Hexagonal In2MnAlO6 from first principles

In2MnAlO6 was modelled from InMnO3 (P63/mmc) by making a 1 + 1 superlattice of Mn and Al (0001) planes (on the ordered crystal's own axes).

Method
GPAW relaxed the cell in PBEsol, with GPAW's PBE PAW data sets, plane waves to 800 eV, Gaussian smearing of 0.1 eV. A copy was also relaxed with the machine-learned potential MACE-MPA-0.

Computing times, on virtual CPUs of a shared server
Method | k-points | One run
PBEsol (GPAW) | 11×11×3 | 2.1 min on 8 CPUs
r2SCAN (VASP) | 11×11×3 | not given
MACE-MPA-0 | n/a | under 1 s on 1 CPU
One run is the wall time to compute the 10-atom cell from scratch, at fixed geometry with those k-points, plus any analysis of its bands, orbitals and charges, which differs between methods.

PBEsol often misses the gap of magnetic compounds like this one. The formation energy's elemental references include antiferromagnetic fcc Mn. The spins were started parallel, and another order may lie lower.

Properties
Property | PBEsol | MACE-MPA-0
Formation energy (eV/atom) | −1.965 | n/a
Spin moment per atom (μB) | 0.37 | n/a
Volume per atom (Å³) | 11.25 | 11.73
Bulk modulus (GPa) | n/a | 170

It has no band gap in PBEsol, and the states at the Fermi level are mainly Mn d.

Stability
At 0 K, MACE-MPA-0 finds no imaginary vibration in a supercell of 40 atoms.

Structure
The crystal is hexagonal (P-6m2). Its primitive cell in JSON:
{"lattice_angstrom": [[3.3149, 0.0, 0.0], [-1.6574, 2.8708, 0.0], [0.0, 0.0, 11.8182]], "species": ["O", "O", "O", "O", "O", "O", "Al", "Mn", "In", "In"], "fractional": [[0.3333, 0.6667, 0.409], [0.6667, 0.3333, 0.5866], [0.6667, 0.3333, 0.9134], [0.3333, 0.6667, 0.091], [0.0, 0.0, 0.25], [0.0, 0.0, 0.75], [0.3333, 0.6667, 0.25], [0.6667, 0.3333, 0.75], [0.0, 0.0, 0.4981], [0.0, 0.0, 0.0019]]}